Crystal record: Nb4ReMo (Cmmm)

This crystal was modelled from Nb4WMo (Cmmm) by replacing W by Re.

How was it computed?
Structure relaxed by r2SCAN in the program VASP. Relaxed separately: PBEsol (VASP) and the machine-learned potential PET-OMat-S.

Computing times, on virtual CPUs of a shared Intel Xeon server
Method | k-points | One run
r2SCAN (VASP) | 10×10×9 | not given
r2SCAN (GPAW) | 10×10×9 | 3.8 min on 8 CPUs
PBEsol (VASP) | 10×10×9 | not given
r2SCAN-L (VASP) | 10×10×9 | not given
PET-OMat-S | n/a | under 1 s on 1 CPU
One run is the wall time to compute the 6-atom cell from scratch, at fixed geometry with those k-points, plus any analysis of its bands, orbitals and charges, which differs between methods.

The density of states is a broadened average over interpolated bands, and can be 20% or more from the value at the Fermi level itself. The k-mesh alone can make changes of about 3% in the density of states, so its trend here is hardly resolved.

Where are the atoms?
The crystal is orthorhombic (Cmmm). Its primitive cell in extended XYZ format, in Å:
6
Lattice="2.276 -4.8988 0 2.276 4.8988 0 0 0 4.5533" pbc="T T T"
Nb 2.276 -1.576 0
Nb 2.276 1.576 0
Nb 2.276 -3.329 2.277
Nb 2.276 3.329 2.277
Mo 2.276 0 2.277
Re 0 0 0

What does the calculation predict?
Formation energy (eV/atom): r2SCAN gives −0.225, PBEsol gives −0.194, PET-OMat-S gives −0.168
Volume per atom (Å³): r2SCAN gives 16.92, PBEsol gives 16.51, PET-OMat-S gives 17.23
Bulk modulus (GPa): PET-OMat-S gives 213
Density of states at E_F (states/eV per atom): r2SCAN gives 0.57, PBEsol gives 0.57

It has no band gap in r2SCAN.

What is known of its stability?
At 0 K, PET-OMat-S finds no imaginary vibration in a supercell of 48 atoms.